Crystal record: MgCdCu3Sn (P63mc)

MgCdCu3Sn was modelled from Mg2Cu3Ga (P63/mmc) by replacing 50% of the Mg by Cd in an ordered pattern, then replacing Ga by Sn.

How was it computed?
The geometry is from r2SCAN (our DFT code, 500 eV cutoff) under symmetry constraints. Values from the hybrid HSE06 (our DFT code) and PBEsol (our DFT code) follow a separate relaxation.

Computing times, on virtual CPUs of a shared AMD EPYC server
Method | k-points | One run
r2SCAN (our DFT code) | 8×8×5 | 1.9 min on 1 CPU
PBEsol (our DFT code) | 8×8×5 | 82 s on 1 CPU
r2SCAN+rVV10 (VASP) | 8×8×5 | not given
MS0 (VASP) | 8×8×5 | not given
HSE06 (our DFT code) | 8×8×5 | 2 min on 16 CPUs
HSE12 (our DFT code) | 8×8×5 | 3.7 min on 16 CPUs
One run is the wall time to compute the 12-atom cell from scratch, at fixed geometry with those k-points, plus any analysis of its bands, orbitals and charges, which differs between methods.

r2SCAN: This metal's shear constants change too much with the k-mesh or smearing to give. HSE06 tends to make a metal's bands too wide and its moments too large, so a GGA is often nearer to measurement. The density of states is a broadened average over interpolated bands, and can be 20% or more from the value at the Fermi level itself.

Where are the atoms?
data_MgCdCu3Sn
_symmetry_space_group_name_H-M 'P63mc'
_symmetry_Int_Tables_number 186
_cell_length_a 5.158
_cell_length_b 5.158
_cell_length_c 8.44
_cell_angle_alpha 90
_cell_angle_beta 90
_cell_angle_gamma 120
loop_
_atom_site_label
_atom_site_fract_x
_atom_site_fract_y
_atom_site_fract_z
Cd1 0.3333 0.6667 0.079
Mg1 0.3333 0.6667 0.4337
Cu1 0.3491 0.1745 0.2472
Sn1 0 0 0.4956

What is known of its stability?
At 0 K, PBEsol finds no imaginary vibration at the zone centre.

What does the calculation predict?
Formation energy (eV/atom): r2SCAN gives −0.046, HSE06 gives −0.101, PBEsol gives −0.073
Volume per atom (Å³): r2SCAN gives 16.20, HSE06 gives 16.64, PBEsol gives 15.93
Bulk modulus (GPa): r2SCAN gives 94, PBEsol gives 98
Density of states within 0.4 eV of E_F (states/eV per atom): r2SCAN gives 0.21, HSE06 gives 0.19, PBEsol gives 0.23
Highest phonon at Γ (cm⁻¹): PBEsol gives 266

It has no band gap in r2SCAN. It has none in HSE06 or HSE12 either.